Relaxed structures: Ru5Co7

The amount of Fe in Ru5Co7 was varied, by putting it in place of one Co atom (site 2 of 4) in cells of 36 and 12 atoms. In each cell the atoms and the lattice relaxed.

Ru5Co7 (P-6m2), spin-polarized, relaxed in PBEsol (doubtful):
{"group": "P-6m2", "cell": {"a": 2.601, "c": 24.129}, "sites": [["Co", "1d", "1/3", "2/3", 0.5], ["Co", "2g", 0, 0, 0.2529], ["Co", "2h", "1/3", "2/3", 0.1737], ["Co", "2h", "1/3", "2/3", 0.3323], ["Ru", "1c", "1/3", "2/3", 0], ["Ru", "2g", 0, 0, 0.0886], ["Ru", "2g", 0, 0, 0.4164]]}

Fe substituting for Co (site 2 of 4) in Ru5Co7 (P-6m2), 4.76% Fe, spin-polarized, relaxed in r2SCAN:
{"group": "P31m", "cell": {"a": 4.537, "c": 24.462}, "sites": [["Co", "1a", 0, 0, 0.252], ["Co", "2b", "1/3", "2/3", 0.2521], ["Co", "2b", "1/3", "2/3", 0.7478], ["Co", "3c", 0, 0.3324, 0.4995], ["Co", "3c", 0, 0.3329, 0.1735], ["Co", "3c", 0, 0.3331, 0.3311], ["Co", "3c", 0, 0.3368, 0.8274], ["Co", "3c", 0, 0.3368, 0.6679], ["Fe", "1a", 0, 0, 0.7481], ["Ru", "1a", 0, 0, 0.0876], ["Ru", "1a", 0, 0, 0.4161], ["Ru", "1a", 0, 0, 0.5835], ["Ru", "1a", 0, 0, 0.9129], ["Ru", "2b", "1/3", "2/3", 0.0879], ["Ru", "2b", "1/3", "2/3", 0.416], ["Ru", "2b", "1/3", "2/3", 0.5824], ["Ru", "2b", "1/3", "2/3", 0.9136], ["Ru", "3c", 0, 0.3333, 0.0005]]}

Fe substituting for Co (site 2 of 4) in Ru5Co7 (P-6m2), 4.76% Fe, spin-polarized, relaxed in PBEsol (doubtful):
{"group": "P31m", "cell": {"a": 4.507, "c": 24.15}, "sites": [["Co", "1a", 0, 0, 0.2529], ["Co", "2b", "1/3", "2/3", 0.253], ["Co", "2b", "1/3", "2/3", 0.7471], ["Co", "3c", 0, 0.333, 0.4998], ["Co", "3c", 0, 0.3335, 0.3324], ["Co", "3c", 0, 0.3335, 0.1739], ["Co", "3c", 0, 0.3345, 0.6671], ["Co", "3c", 0, 0.3348, 0.8266], ["Fe", "1a", 0, 0, 0.7472], ["Ru", "1a", 0, 0, 0.0886], ["Ru", "1a", 0, 0, 0.4163], ["Ru", "1a", 0, 0, 0.5835], ["Ru", "1a", 0, 0, 0.9113], ["Ru", "2b", "1/3", "2/3", 0.0887], ["Ru", "2b", "1/3", "2/3", 0.4164], ["Ru", "2b", "1/3", "2/3", 0.583], ["Ru", "2b", "1/3", "2/3", 0.9119], ["Ru", "3c", 0, 0.3333, 0.0002]]}

Fe substituting for Co (site 2 of 4) in Ru5Co7 (P-6m2), 14.3% Fe, spin-polarized, relaxed in r2SCAN:
12
Lattice="2.6356 0 0 -1.3178 2.2825 0 0 0 24.3576" pbc="T T T"
Ru 0 1.522 0.011
Ru 0 0 2.139
Co 0 1.522 4.233
Co 0 0 6.141
Co 0 1.522 8.062
Ru 0 0 10.135
Co 0 1.522 12.169
Ru 0 0 14.189
Co 0 1.522 16.286
Fe 0 0 18.215
Co 0 1.522 20.136
Ru 0 0 22.251

Fe substituting for Co (site 2 of 4) in Ru5Co7 (P-6m2), 14.3% Fe, spin-polarized, relaxed in PBEsol (doubtful):
12
Lattice="2.6039 0 0 -1.302 2.2551 0 0 0 24.1787" pbc="T T T"
Ru 0 1.503 0.014
Ru 0 0 2.15
Co 0 1.503 4.207
Co 0 0 6.114
Co 0 1.503 8.034
Ru 0 0 10.061
Co 0 1.503 12.074
Ru 0 0 14.088
Co 0 1.503 16.109
Fe 0 0 18.065
Co 0 1.503 20.011
Ru 0 0 22.057
